Computed properties of VReSe3Te (Pm)

VReSe3Te was built from VPtSe3Te (Pm; itself made from PtSe2 by substitution) by replacing Pt by Re.

VASP relaxed the cell in r2SCAN+D3(BJ), with PBE PAW potentials (V_sv, Se, Te, Re), a 500 eV cutoff, Gaussian smearing of 0.1 eV. That geometry also served for TASK (VASP). A copy was also relaxed with rev-vdW-DF2 (VASP).

Computing times, on virtual CPUs of a shared AMD EPYC server
Method | k-points | One run
r2SCAN+D3(BJ) (VASP) | 6×10×6 | not given
r2SCAN+D3(BJ) (GPAW) | 6×10×6 | 5.3 min on 8 CPUs
rev-vdW-DF2 (VASP) | 6×10×6 | not given
TASK (VASP) | 6×10×6 | not given
HSE06+D3(BJ) (VASP) | 3×5×3 | not given
PBEsol+DMFT (w2dynamics) | 10×6×6 | not given
One run is the wall time to compute the 6-atom cell from scratch, at fixed geometry with those k-points, plus any analysis of its bands, orbitals and charges, which differs between methods. DMFT's k-points and times are for primitive cells, which can have fewer atoms, and one run covers its bands and all the iterations of its loop.

TASK is a meta-GGA for band gaps, whose exchange depends strongly on the kinetic energy density, with LDA correlation. The density of states is a broadened average over interpolated bands, and can be 20% or more from the value at the Fermi level itself.

The crystal is monoclinic (Pm). Its primitive cell in JSON:
{"lattice_angstrom": [[6.5417, 0.0, -0.007], [0.0, 3.2837, 0.0], [-0.021, 0.0, 5.977]], "species": ["V", "Se", "Se", "Se", "Te", "Re"], "fractional": [[0.0037, 0.0, 0.5654], [0.7993, 0.5, 0.3258], [0.717, 0.0, 0.8262], [0.2637, 0.5, 0.6626], [0.2354, 0.0, 0.1847], [0.9809, 0.5, 0.9353]]}

Formation energy (eV/atom): r2SCAN+D3(BJ) gives −0.515, rev-vdW-DF2 gives −0.446
Volume per atom (Å³): r2SCAN+D3(BJ) gives 21.40, rev-vdW-DF2 gives 21.38
Density of states at E_F (states/eV per atom): r2SCAN+D3(BJ) gives 0.34, rev-vdW-DF2 gives 0.43, TASK gives 0.27

It has no band gap in r2SCAN+D3(BJ), and the states at the Fermi level are mainly V d and Re d. Dynamical mean-field theory (PBEsol+DMFT in w2dynamics; U = 4.9 eV and J = 0.64 eV on V d; a static U of 3 eV on Se p and 2 eV on Te p) describes the paramagnet at 600 K. Such results depend on U and J, and some true Mott insulators stay metals. The paramagnet is a Fermi liquid. It has a mass enhancement of 1.1 and no large unscreened d moment.